Computed properties of Co2TiWO8 (Amm2)

This crystal was derived from Mn2ZrWO8 (Amm2; itself made from CrVO4 by substitution) by replacing Mn by Co, then replacing Zr by Ti.

How was it computed?
Our DFT code relaxed the cell in PBE, with our DFT code's soft PAW datasets, plane waves to 420 eV, Gaussian smearing of 0.1 eV. That geometry also served for r2SCAN+rVV10 (our DFT code) and PBEsol (VASP). A copy was also relaxed with the machine-learned potential PET-OMat-S.

Computing times, on virtual CPUs of a shared Intel Xeon (Granite Rapids) server
Method | k-points | One run
PBE (our DFT code) | 5×7×7 | 1.7 min on 4 CPUs
PBEsol (VASP) | 5×7×7 | not given
r2SCAN+rVV10 (our DFT code) | 5×7×7 | 5.6 min on 2 CPUs
HSE06 (our DFT code) | 3×4×4 | 2.8 min on 6 CPUs
PET-OMat-S | n/a | under 1 s on 1 CPU
One run is the wall time to compute the 12-atom cell from scratch, at fixed geometry with those k-points, plus any analysis of its bands, orbitals and charges, which differs between methods.

The density of states is a broadened average over interpolated bands, and can be 20% or more from the value at the Fermi level itself. Spin-orbit coupling is left out of the properties listed below, though the crystal holds W. Bulk Co2TiWO8 was computed with parallel spins. At its relaxed geometry under PBE, the lower of two antiparallel starts ends about 55 meV per magnetic atom lower, so the moment, gap and stability given are not the ground state's.

Where are the atoms?
Orthorhombic, Amm2 (No. 38), with a = 6.490 Å, b = 5.765 Å, c = 8.473 Å
O 4e (1/2, 0.267, 0.472), 4d (0, 0.245, 0.025), 4c (0.280, 0, 0.219), 4c (0.219, 0, 0.776)
Co 4c (0.272, 0, 0.007)
Ti 2b (1/2, 0, 0.351)
W 2a (0, 0, 0.650)

What does the calculation predict?
Band gap (eV): PBE gives 0.07, r2SCAN+rVV10 gives 0.88, PBEsol gives 0.00
Formation energy (eV/atom): PBE gives −1.669
Spin moment per atom (μB): PBE gives 0.66, r2SCAN+rVV10 gives 0.67, PBEsol gives 0.64
Volume per atom (Å³): PBE gives 13.21, PET-OMat-S gives 13.03
Bulk modulus (GPa): PET-OMat-S gives 62
Density of states within 0.4 eV of E_F (states/eV per atom): PBEsol gives 0.55

The PBE gap is so narrow that the bands may be crossed or inverted.

What is known of its stability?
At 0 K, PET-OMat-S finds no imaginary vibration in a supercell of 48 atoms.